Relaxed structures: SnGe2Si3N8

In SnGe2Si3N8, every Sn atom was replaced by Zr, Hf or Pb. Each began in the structure of SnGe2Si3N8, and the atoms and the lattice relaxed within its symmetry.

ZrGe2Si3N8 (Pm), relaxed in r2SCAN (VASP):
{"group": "Pm", "cell": {"a": 7.891, "b": 3.039, "c": 7.914, "beta": 117.25}, "sites": [["Ge", "1a", 0.1578, 0, 0.7617], ["Ge", "1b", 0.4166, 0.5, 0.176], ["N", "1a", 0.3056, 0, 0.6404], ["N", "1a", 0.3521, 0, 0.0202], ["N", "1a", 0.6994, 0, 0.6444], ["N", "1a", 0.9729, 0, 0.3097], ["N", "1b", 0.0129, 0.5, 0.7076], ["N", "1b", 0.2868, 0.5, 0.3242], ["N", "1b", 0.6774, 0.5, 0.3384], ["N", "1b", 0.7034, 0.5, 0.0106], ["Si", "1a", 0.2199, 0, 0.3979], ["Si", "1b", 0.7648, 0.5, 0.5833], ["Si", "1b", 0.8412, 0.5, 0.2498], ["Zr", "1a", 0.5893, 0, 0.8358]]}

ZrGe2Si3N8 (Pm), relaxed in PBEsol (VASP):
{"group": "Pm", "cell": {"a": 7.89, "b": 3.04, "c": 7.898, "beta": 117.0}, "sites": [["Ge", "1a", 0.1562, 0, 0.7602], ["Ge", "1b", 0.4185, 0.5, 0.1742], ["N", "1a", 0.3055, 0, 0.6401], ["N", "1a", 0.355, 0, 0.0175], ["N", "1a", 0.697, 0, 0.6462], ["N", "1a", 0.9745, 0, 0.3101], ["N", "1b", 0.0114, 0.5, 0.7084], ["N", "1b", 0.2879, 0.5, 0.3223], ["N", "1b", 0.6773, 0.5, 0.3388], ["N", "1b", 0.7027, 0.5, 0.0113], ["Si", "1a", 0.2218, 0, 0.3972], ["Si", "1b", 0.7626, 0.5, 0.5845], ["Si", "1b", 0.8428, 0.5, 0.2511], ["Zr", "1a", 0.5867, 0, 0.838]]}

HfGe2Si3N8 (Pm), relaxed in r2SCAN (VASP):
{"group": "Pm", "cell": {"a": 7.872, "b": 3.037, "c": 7.882, "beta": 117.24}, "sites": [["Ge", "1a", 0.7618, 0, 0.1581], ["Ge", "1b", 0.1762, 0.5, 0.4176], ["Hf", "1a", 0.8356, 0, 0.588], ["N", "1a", 0.0202, 0, 0.3539], ["N", "1a", 0.3082, 0, 0.9725], ["N", "1a", 0.641, 0, 0.307], ["N", "1a", 0.6477, 0, 0.6992], ["N", "1b", 0.0075, 0.5, 0.7011], ["N", "1b", 0.3234, 0.5, 0.2864], ["N", "1b", 0.3394, 0.5, 0.6782], ["N", "1b", 0.7086, 0.5, 0.0132], ["Si", "1a", 0.3972, 0, 0.2196], ["Si", "1b", 0.2478, 0.5, 0.8403], ["Si", "1b", 0.5854, 0.5, 0.7649]]}

HfGe2Si3N8 (Pm), relaxed in PBEsol (VASP):
{"group": "Pm", "cell": {"a": 7.854, "b": 3.039, "c": 7.882, "beta": 116.92}, "sites": [["Ge", "1a", 0.7603, 0, 0.1561], ["Ge", "1b", 0.1744, 0.5, 0.4199], ["Hf", "1a", 0.8381, 0, 0.5851], ["N", "1a", 0.0171, 0, 0.3575], ["N", "1a", 0.3088, 0, 0.9741], ["N", "1a", 0.6405, 0, 0.3063], ["N", "1a", 0.6491, 0, 0.6964], ["N", "1b", 0.0085, 0.5, 0.7013], ["N", "1b", 0.3211, 0.5, 0.2875], ["N", "1b", 0.3399, 0.5, 0.6782], ["N", "1b", 0.7099, 0.5, 0.0114], ["Si", "1a", 0.3963, 0, 0.2214], ["Si", "1b", 0.2493, 0.5, 0.8423], ["Si", "1b", 0.5866, 0.5, 0.7626]]}

PbGe2Si3N8 (Pm), relaxed in r2SCAN (VASP):
{"group": "Pm", "cell": {"a": 7.846, "b": 3.051, "c": 8.023, "beta": 118.0}, "sites": [["Ge", "1a", 0.1504, 0, 0.7632], ["Ge", "1b", 0.4056, 0.5, 0.1745], ["N", "1a", 0.3041, 0, 0.6473], ["N", "1a", 0.3348, 0, 0.0225], ["N", "1a", 0.6805, 0, 0.6178], ["N", "1a", 0.9774, 0, 0.3268], ["N", "1b", 0.0046, 0.5, 0.7028], ["N", "1b", 0.2883, 0.5, 0.3319], ["N", "1b", 0.6713, 0.5, 0.3267], ["N", "1b", 0.7578, 0.5, 0.0171], ["Pb", "1a", 0.5998, 0, 0.8394], ["Si", "1a", 0.2256, 0, 0.4063], ["Si", "1b", 0.7534, 0.5, 0.5691], ["Si", "1b", 0.8465, 0.5, 0.2547]]}

PbGe2Si3N8 (Pm), relaxed in PBEsol (VASP):
{"group": "Pm", "cell": {"a": 7.834, "b": 3.054, "c": 8.024, "beta": 117.98}, "sites": [["Ge", "1a", 0.1484, 0, 0.7608], ["Ge", "1b", 0.4047, 0.5, 0.172], ["N", "1a", 0.3053, 0, 0.6482], ["N", "1a", 0.335, 0, 0.0201], ["N", "1a", 0.6755, 0, 0.6168], ["N", "1a", 0.9793, 0, 0.3298], ["N", "1b", 0.0023, 0.5, 0.7023], ["N", "1b", 0.2886, 0.5, 0.3302], ["N", "1b", 0.6698, 0.5, 0.3257], ["N", "1b", 0.7638, 0.5, 0.0184], ["Pb", "1a", 0.6004, 0, 0.8432], ["Si", "1a", 0.2288, 0, 0.4072], ["Si", "1b", 0.7498, 0.5, 0.5685], ["Si", "1b", 0.8483, 0.5, 0.2569]]}
